Relaxed structures: Cu2GaFeO4

Shear strain was applied to Cu2GaFeO4 between [1-100] and [0001]. The strain is the decrease of the right angle between them, in hundredths of a radian. Only the atoms relaxed in the strained cells.

Cu2GaFeO4 (P-6m2), spin-polarized, relaxed in HSE06:
{"group": "P-6m2", "cell": {"a": 3.008, "c": 22.885}, "sites": [["Cu", "1e", "2/3", "1/3", 0], ["Cu", "1f", "2/3", "1/3", 0.5], ["Cu", "2h", "1/3", "2/3", 0.2487], ["Fe", "2g", 0, 0, 0.3743], ["Ga", "2g", 0, 0, 0.1243], ["O", "2h", "1/3", "2/3", 0.1677], ["O", "2h", "1/3", "2/3", 0.329], ["O", "2i", "2/3", "1/3", 0.081], ["O", "2i", "2/3", "1/3", 0.4196]]}

Cu2GaFeO4 (P-6m2), +0.75% shear strain between [1-100] and [0001], spin-polarized, relaxed in HSE06:
{"group": "Cm", "cell": {"a": 5.209, "b": 3.007, "c": 22.89, "beta": 90.43}, "sites": [["Cu", "2a", 0.1666, 0.5, 0.3737], ["Cu", "2a", 0.1668, 0.5, 0.8763], ["Cu", "2a", 0.333, 0, 0.625], ["Cu", "2a", 0.3336, 0, 0.125], ["Fe", "2a", 0.4995, 0.5, 0.4993], ["Fe", "2a", 0.4999, 0.5, 0.7507], ["Ga", "2a", 0.0002, 0, 0.2493], ["Ga", "2a", 0.0004, 0, 0.0007], ["O", "2a", 0.1649, 0.5, 0.454], ["O", "2a", 0.1658, 0.5, 0.9573], ["O", "2a", 0.1679, 0.5, 0.796], ["O", "2a", 0.1681, 0.5, 0.2927], ["O", "2a", 0.3318, 0, 0.7054], ["O", "2a", 0.3323, 0, 0.206], ["O", "2a", 0.3343, 0, 0.5446], ["O", "2a", 0.3349, 0, 0.044]]}

Cu2GaFeO4 (P-6m2), +0.75% shear strain between [1-100] and [0001], spin-polarized, relaxed in PBEsol (doubtful):
{"group": "Cm", "cell": {"a": 5.014, "b": 2.895, "c": 22.706, "beta": 90.43}, "sites": [["Cu", "2a", 0.1666, 0.5, 0.8707], ["Cu", "2a", 0.1667, 0.5, 0.3793], ["Cu", "2a", 0.3333, 0, 0.625], ["Cu", "2a", 0.3333, 0, 0.125], ["Fe", "2a", 0.0001, 0, 0.5019], ["Fe", "2a", 0.4999, 0.5, 0.7481], ["Ga", "2a", 0, 0, 0.252], ["Ga", "2a", 0.5, 0.5, 0.998], ["O", "2a", 0.1653, 0.5, 0.9522], ["O", "2a", 0.1655, 0.5, 0.4596], ["O", "2a", 0.1678, 0.5, 0.7904], ["O", "2a", 0.168, 0.5, 0.2978], ["O", "2a", 0.332, 0, 0.7057], ["O", "2a", 0.3321, 0, 0.2062], ["O", "2a", 0.3346, 0, 0.0438], ["O", "2a", 0.3346, 0, 0.5443]]}

Cu2GaFeO4 (P-6m2), +0.75% shear strain between [1-100] and [0001], spin-polarized, relaxed in r2SCAN:
{"group": "Cm", "cell": {"a": 5.179, "b": 2.99, "c": 22.927, "beta": 90.43}, "sites": [["Cu", "2a", 0.1651, 0.5, 0.8762], ["Cu", "2a", 0.1681, 0.5, 0.3738], ["Cu", "2a", 0.333, 0, 0.125], ["Cu", "2a", 0.3337, 0, 0.625], ["Fe", "2a", 0.0017, 0, 0.4993], ["Fe", "2a", 0.4989, 0.5, 0.7507], ["Ga", "2a", 0.0008, 0, 0.2493], ["Ga", "2a", 0.4986, 0.5, 0.0007], ["O", "2a", 0.1641, 0.5, 0.9571], ["O", "2a", 0.1669, 0.5, 0.4531], ["O", "2a", 0.1669, 0.5, 0.7969], ["O", "2a", 0.1688, 0.5, 0.2929], ["O", "2a", 0.3309, 0, 0.7046], ["O", "2a", 0.3328, 0, 0.2057], ["O", "2a", 0.3333, 0, 0.0443], ["O", "2a", 0.3364, 0, 0.5455]]}

Cu2GaFeO4 (P-6m2), +1.5% shear strain between [1-100] and [0001], spin-polarized, relaxed in HSE06:
{"group": "Cm", "cell": {"a": 5.209, "b": 3.007, "c": 22.89, "beta": 90.86}, "sites": [["Cu", "2a", 0.1656, 0.5, 0.8763], ["Cu", "2a", 0.1677, 0.5, 0.3737], ["Cu", "2a", "1/3", 0, 0.125], ["Cu", "2a", 0.3333, 0, 0.625], ["Fe", "2a", 0.0009, 0, 0.4993], ["Fe", "2a", 0.4991, 0.5, 0.7507], ["Ga", "2a", 0.0008, 0, 0.2493], ["Ga", "2a", 0.4992, 0.5, 0.0007], ["O", "2a", 0.1634, 0.5, 0.9573], ["O", "2a", 0.1649, 0.5, 0.454], ["O", "2a", 0.1684, 0.5, 0.796], ["O", "2a", 0.17, 0.5, 0.2927], ["O", "2a", 0.3297, 0, 0.7054], ["O", "2a", 0.3317, 0, 0.206], ["O", "2a", 0.335, 0, 0.044], ["O", "2a", 0.3369, 0, 0.5446]]}

Cu2GaFeO4 (P-6m2), +1.5% shear strain between [1-100] and [0001], spin-polarized, relaxed in PBEsol (doubtful):
{"group": "Cm", "cell": {"a": 5.014, "b": 2.895, "c": 22.707, "beta": 90.86}, "sites": [["Cu", "2a", 0.1666, 0.5, 0.8707], ["Cu", "2a", 0.1668, 0.5, 0.3793], ["Cu", "2a", 0.3333, 0, 0.625], ["Cu", "2a", 0.3333, 0, 0.125], ["Fe", "2a", 0.0002, 0, 0.5019], ["Fe", "2a", 0.4998, 0.5, 0.7481], ["Ga", "2a", 0.0001, 0, 0.252], ["Ga", "2a", 0.4998, 0.5, 0.998], ["O", "2a", 0.1639, 0.5, 0.9521], ["O", "2a", 0.1644, 0.5, 0.4595], ["O", "2a", 0.1689, 0.5, 0.7905], ["O", "2a", 0.1694, 0.5, 0.2979], ["O", "2a", 0.3307, 0, 0.7057], ["O", "2a", 0.3308, 0, 0.2062], ["O", "2a", 0.3358, 0, 0.0438], ["O", "2a", 0.336, 0, 0.5443]]}

Cu2GaFeO4 (P-6m2), +1.5% shear strain between [1-100] and [0001], spin-polarized, relaxed in r2SCAN:
{"group": "Cm", "cell": {"a": 5.18, "b": 2.99, "c": 22.928, "beta": 90.86}, "sites": [["Cu", "2a", 0.1649, 0.5, 0.8762], ["Cu", "2a", 0.1683, 0.5, 0.3738], ["Cu", "2a", 0.3333, 0, 0.125], ["Cu", "2a", 0.3334, 0, 0.625], ["Fe", "2a", 0.0014, 0, 0.4993], ["Fe", "2a", 0.4986, 0.5, 0.7507], ["Ga", "2a", 0.0012, 0, 0.2493], ["Ga", "2a", 0.4987, 0.5, 0.0007], ["O", "2a", 0.1629, 0.5, 0.9571], ["O", "2a", 0.1652, 0.5, 0.4531], ["O", "2a", 0.1681, 0.5, 0.7969], ["O", "2a", 0.1704, 0.5, 0.2929], ["O", "2a", 0.3291, 0, 0.7045], ["O", "2a", 0.332, 0, 0.2057], ["O", "2a", 0.3346, 0, 0.0443], ["O", "2a", 0.3378, 0, 0.5455]]}

Cu2GaFeO4 (P-6m2), +2.25% shear strain between [1-100] and [0001], spin-polarized, relaxed in HSE06:
{"group": "Cm", "cell": {"a": 5.209, "b": 3.007, "c": 22.891, "beta": 91.29}, "sites": [["Cu", "2a", 0.165, 0.5, 0.8763], ["Cu", "2a", 0.1682, 0.5, 0.3737], ["Cu", "2a", 0.3334, 0, 0.125], ["Cu", "2a", 0.3334, 0, 0.625], ["Fe", "2a", 0.0014, 0, 0.4993], ["Fe", "2a", 0.4987, 0.5, 0.7507], ["Ga", "2a", 0.0012, 0, 0.2493], ["Ga", "2a", 0.4988, 0.5, 0.0007], ["O", "2a", 0.1617, 0.5, 0.9573], ["O", "2a", 0.164, 0.5, 0.454], ["O", "2a", 0.1693, 0.5, 0.796], ["O", "2a", 0.1716, 0.5, 0.2927], ["O", "2a", 0.3279, 0, 0.7054], ["O", "2a", 0.3308, 0, 0.206], ["O", "2a", 0.3358, 0, 0.044], ["O", "2a", 0.3388, 0, 0.5446]]}

Cu2GaFeO4 (P-6m2), +2.25% shear strain between [1-100] and [0001], spin-polarized, relaxed in PBEsol (doubtful):
{"group": "Cm", "cell": {"a": 5.014, "b": 2.895, "c": 22.707, "beta": 91.29}, "sites": [["Cu", "2a", 0.1665, 0.5, 0.8707], ["Cu", "2a", 0.1668, 0.5, 0.3793], ["Cu", "2a", 0.3333, 0, 0.625], ["Cu", "2a", 0.3334, 0, 0.125], ["Fe", "2a", 0.0003, 0, 0.502], ["Fe", "2a", 0.4998, 0.5, 0.7481], ["Ga", "2a", 0.0001, 0, 0.252], ["Ga", "2a", 0.4999, 0.5, 0.998], ["O", "2a", 0.1626, 0.5, 0.9521], ["O", "2a", 0.1632, 0.5, 0.4595], ["O", "2a", 0.1701, 0.5, 0.7905], ["O", "2a", 0.1707, 0.5, 0.2979], ["O", "2a", 0.3294, 0, 0.7057], ["O", "2a", 0.3295, 0, 0.2062], ["O", "2a", 0.3372, 0, 0.0438], ["O", "2a", 0.3373, 0, 0.5443]]}

Cu2GaFeO4 (P-6m2), +2.25% shear strain between [1-100] and [0001], spin-polarized, relaxed in r2SCAN:
{"group": "Cm", "cell": {"a": 5.18, "b": 2.99, "c": 22.929, "beta": 91.29}, "sites": [["Cu", "2a", 0.1647, 0.5, 0.8762], ["Cu", "2a", 0.1685, 0.5, 0.3738], ["Cu", "2a", 0.3333, 0, 0.125], ["Cu", "2a", 0.3335, 0, 0.625], ["Fe", "2a", 0.0015, 0, 0.4993], ["Fe", "2a", 0.4986, 0.5, 0.7507], ["Ga", "2a", 0.0013, 0, 0.2493], ["Ga", "2a", 0.4985, 0.5, 0.0007], ["O", "2a", 0.1614, 0.5, 0.957], ["O", "2a", 0.1639, 0.5, 0.4531], ["O", "2a", 0.1695, 0.5, 0.7969], ["O", "2a", 0.1717, 0.5, 0.293], ["O", "2a", 0.3275, 0, 0.7045], ["O", "2a", 0.3309, 0, 0.2057], ["O", "2a", 0.3356, 0, 0.0443], ["O", "2a", 0.3395, 0, 0.5455]]}
